Relaxed structures: SnO2

Sheets with different numbers of (0001) layers were taken from layered SnO2, stacked as in the bulk. Each sheet stands free in vacuum, and its atoms and in-plane lattice relaxed.

SnO2 (P63mc), relaxed in r2SCAN+D3(BJ) (VASP):
{"group": "P6_3mc", "cell": {"a": 3.206, "c": 8.671}, "sites": [["O", "2a", 0, 0, 0.0121], ["O", "2b", "1/3", "2/3", 0.2384], ["Sn", "2b", "1/3", "2/3", 0.6245]]}

SnO2 (P63mc), relaxed in rev-vdW-DF2 (VASP):
{"group": "P6_3mc", "cell": {"a": 3.235, "c": 8.739}, "sites": [["O", "2a", 0, 0, 0.0111], ["O", "2b", "1/3", "2/3", 0.2393], ["Sn", "2b", "1/3", "2/3", 0.6245]]}

SnO2 (P63mc), relaxed in LDA (ABINIT):
{"group": "P6_3mc", "cell": {"a": 3.195, "c": 8.482}, "sites": [["O", "2a", 0, 0, 0.0102], ["O", "2b", "1/3", "2/3", 0.2404], ["Sn", "2b", "1/3", "2/3", 0.6244]]}

A sheet of SnO2 (P63mc), 1 layer, relaxed in r2SCAN+D3(BJ) (VASP):
3
Lattice="3.1917 0 0 -1.5959 2.7641 0 0 0 14.9945" pbc="T T F"
O 0 0 6.499
Sn 1.596 0.921 7.495
O 0 1.843 8.491

A sheet of SnO2 (P63mc), 1 layer, relaxed in rev-vdW-DF2 (VASP):
3
Lattice="3.2179 0 0 -1.6089 2.7867 0 0 0 14.9945" pbc="T T F"
O 0 0 6.485
Sn 1.609 0.929 7.495
O 0 1.858 8.505

A sheet of SnO2 (P63mc), 1 layer, relaxed in LDA (ABINIT):
3
Lattice="3.1755 0 0 -1.5878 2.7501 0 0 0 14.9945" pbc="T T F"
O 0 0 6.506
Sn 1.588 0.917 7.495
O 0 1.833 8.485

A sheet of SnO2 (P63mc), 2 layers, relaxed in r2SCAN+D3(BJ) (VASP):
6
Lattice="3.1976 0 0 -1.5988 2.7692 0 0 0 19.3649" pbc="T T F"
O 0 0 6.485
Sn 1.599 0.923 7.477
O 0 1.846 8.465
O 0 0 10.897
Sn 0 1.846 11.883
O 1.599 0.923 12.875

A sheet of SnO2 (P63mc), 2 layers, relaxed in rev-vdW-DF2 (VASP):
6
Lattice="3.2246 0 0 -1.6123 2.7925 0 0 0 19.3649" pbc="T T F"
O 0 0 6.449
Sn 1.612 0.931 7.456
O 0 1.862 8.461
O 0 0 10.901
Sn 0 1.862 11.904
O 1.612 0.931 12.911

A sheet of SnO2 (P63mc), 2 layers, relaxed in LDA (CP2K):
6
Lattice="3.1814 0 0 -1.5907 2.7552 0 0 0 19.3649" pbc="T T F"
O 0 0 6.606
Sn 1.591 0.918 7.584
O 0 1.837 8.56
O 0 0 10.803
Sn 0 1.837 11.775
O 1.591 0.918 12.753

A sheet of SnO2 (P63mc), 3 layers, relaxed in r2SCAN+D3(BJ) (VASP):
9
Lattice="3.1992 0 0 -1.5996 2.7705 0 0 0 23.7353" pbc="T T F"
O 0 0 6.463
Sn 1.6 0.924 7.454
O 0 1.847 8.442
O 0 0 10.88
Sn 0 1.847 11.865
O 1.6 0.924 12.852
O 0 0 15.291
Sn 1.6 0.924 16.276
O 0 1.847 17.268

A sheet of SnO2 (P63mc), 3 layers, relaxed in rev-vdW-DF2 (VASP):
9
Lattice="3.2272 0 0 -1.6136 2.7948 0 0 0 23.7353" pbc="T T F"
O 0 0 6.426
Sn 1.614 0.932 7.432
O 0 1.863 8.436
O 0 0 10.864
Sn 0 1.863 11.865
O 1.614 0.932 12.868
O 0 0 15.297
Sn 1.614 0.932 16.298
O 0 1.863 17.304

A sheet of SnO2 (P63mc), 3 layers, relaxed in LDA (CP2K):
9
Lattice="3.1839 0 0 -1.5919 2.7573 0 0 0 23.7353" pbc="T T F"
O 0 0 6.702
Sn 1.592 0.919 7.679
O 0 1.838 8.655
O 0 0 10.892
Sn 0 1.838 11.864
O 1.592 0.919 12.839
O 0 0 15.079
Sn 1.592 0.919 16.051
O 0 1.838 17.029

A sheet of SnO2 (P63mc), 5 layers, relaxed in r2SCAN+D3(BJ) (VASP):
15
Lattice="3.2008 0 0 -1.6004 2.772 0 0 0 32.476" pbc="T T F"
O 0 0 6.435
Sn 1.6 0.924 7.426
O 0 1.848 8.413
O 0 0 10.849
Sn 0 1.848 11.833
O 1.6 0.924 12.819
O 0 0 15.252
Sn 1.6 0.924 16.236
O 0 1.848 17.222
O 0 0 19.653
Sn 0 1.848 20.637
O 1.6 0.924 21.624
O 0 0 24.06
Sn 1.6 0.924 25.045
O 0 1.848 26.035

A sheet of SnO2 (P63mc), 5 layers, relaxed in rev-vdW-DF2 (VASP):
15
Lattice="3.2294 0 0 -1.6147 2.7967 0 0 0 32.476" pbc="T T F"
O 0 0 6.385
Sn 1.615 0.932 7.39
O 0 1.864 8.392
O 0 0 10.816
Sn 0 1.864 11.815
O 1.615 0.932 12.818
O 0 0 15.236
Sn 1.615 0.932 16.236
O 0 1.864 17.239
O 0 0 19.656
Sn 0 1.864 20.655
O 1.615 0.932 21.658
O 0 0 24.079
Sn 1.615 0.932 25.08
O 0 1.864 26.084

A sheet of SnO2 (P63mc), 5 layers, relaxed in LDA (CP2K):
15
Lattice="3.1858 0 0 -1.5929 2.759 0 0 0 32.476" pbc="T T F"
O 0 0 6.892
Sn 1.593 0.92 7.868
O 0 1.839 8.843
O 0 0 11.094
Sn 0 1.839 12.064
O 1.593 0.92 13.039
O 0 0 15.264
Sn 1.593 0.92 16.234
O 0 1.839 17.208
O 0 0 19.44
Sn 0 1.839 20.411
O 1.593 0.92 21.385
O 0 0 23.626
Sn 1.593 0.92 24.598
O 0 1.839 25.574
